Trigonal Co5Ag6Cu from first principles

The starting structure is that of Ag (P6_3/mmc), with 5/12 of the Ag replaced by Co and 1/12 of the Ag replaced by Cu in one ordered arrangement.

Structure relaxed by PBE in the program VASP. Relaxed separately: the machine-learned potential MACE-MPA-0.

Computing times, on virtual CPUs of a shared server
Method | k-points | Work | Runs | Total CPU time
PBE (VASP) | 15×15×1 | 5 cells of 12 atoms, relaxed | 31 | 21 h
MACE-MPA-0 | n/a | 5 cells of 12 atoms, relaxed, some with phonons and elastic constants | 105 | 1.2 min
This crystal was computed as one of a series. A total includes any relaxation, mostly from another method's geometry, and further runs for band edges, spin states, other properties or references, whose cells and meshes can differ.

The density of states is a broadened average over interpolated bands, and can be 20% or more from the value at the Fermi level itself. The spins were started parallel, and another order may lie lower.

Property | PBE | MACE-MPA-0
Formation energy (eV/atom) | 0.265 | 0.284
Spin moment per atom (μB) | 0.74 | n/a
Volume per atom (Å³) | 14.61 | 14.81
Bulk modulus (GPa) | n/a | 114
Density of states within 0.4 eV of E_F (states/eV per atom) | 0.77 | n/a

It has no band gap in PBE, and the states at the Fermi level are mainly Co d.

At 0 K, MACE-MPA-0 finds it unstable, with imaginary vibration in a supercell of 48 atoms (down to 65i cm⁻¹). In PBE it is unstable against its elements.

data_Co5Ag6Cu
_symmetry_space_group_name_H-M 'P3m1'
_symmetry_Int_Tables_number 156
_cell_length_a 2.744
_cell_length_b 2.744
_cell_length_c 26.888
_cell_angle_alpha 90
_cell_angle_beta 90
_cell_angle_gamma 120
loop_
_atom_site_label
_atom_site_fract_x
_atom_site_fract_y
_atom_site_fract_z
Co1 0 0 0.9921
Co2 0 0 0.1623
Co3 0.6667 0.3333 0.594
Co4 0 0 0.6607
Co5 0.6667 0.3333 0.9254
Cu1 0 0 0.3306
Ag1 0.3333 0.6667 0.078
Ag2 0.6667 0.3333 0.2465
Ag3 0 0 0.509
Ag4 0.3333 0.6667 0.4147
Ag5 0 0 0.8404
Ag6 0.3333 0.6667 0.7463